Cubic CaLaInSn from first principles

The starting structure is a calculated one from the Alexandria database (agm001338116).

The geometry is from r2SCAN (our DFT code, 500 eV cutoff) under symmetry constraints. Values from the hybrid HSE06 (our DFT code) follow a separate relaxation.

Computing times, on virtual CPUs of a shared AMD EPYC server
Method | k-points | One run
r2SCAN (our DFT code) | 9×9×9 | 25 s on 1 CPU
LAK (VASP) | 9×9×9 | not given
HSE06 (our DFT code) | 7×7×7 | 64 s on 4 CPUs
One run is the wall time to compute the 4-atom cell from scratch, at fixed geometry with those k-points, plus any analysis of its bands, orbitals and charges, which differs between methods.

The plasma energy is the unscreened one, from the bands' slopes on the Fermi surface, which was sampled on a fine grid of its own, and not on the k-mesh. It is not the plasmon's energy, which is shifted by transitions between bands. Among metals that have been measured, Drude fits to optical data mostly come within 10% of such values for simple and noble metals. They are up to about 40% lower for transition metals and their compounds, and lower still for strongly correlated ones. The product ρλ of resistivity and mean free path follows from the Fermi surface alone, which was sampled on a fine grid of its own, and not on the k-mesh. It assumes one mean free path λ for all electrons, and gives neither ρ nor λ by itself. The smaller it is, the less resistivity a thin film's or wire's surfaces add. As a guide to real films it is rough: among metals that have been measured, fits to resistivity against thickness match it for some, and are larger for most, at times tenfold. HSE06 tends to make a metal's bands too wide and its moments too large, so a GGA is often nearer to measurement.

The crystal is cubic (F-43m). Its primitive cell in fractional coordinates:
a, b, c = 5.522, 5.522, 5.522 Å; α, β, γ = 60°, 60°, 60°
Ca 0 0 0
In 0.75 0.75 0.75
Sn 0.25 0.25 0.25
La 0.5 0.5 0.5

Property | Method and value
Formation energy (eV/atom) | r2SCAN gives −0.664, HSE06 gives −0.609
Volume per atom (Å³) | r2SCAN gives 29.77, HSE06 gives 29.72
Drude plasma energy (mean over directions), in eV | r2SCAN gives 4.83
Resistivity times mean free path, ρλ (mean over directions), in 10⁻¹⁶ Ω m² | r2SCAN gives 14.8

It has no band gap in r2SCAN. It has none in HSE06 either.

At 0 K, r2SCAN finds no imaginary vibration at the zone centre.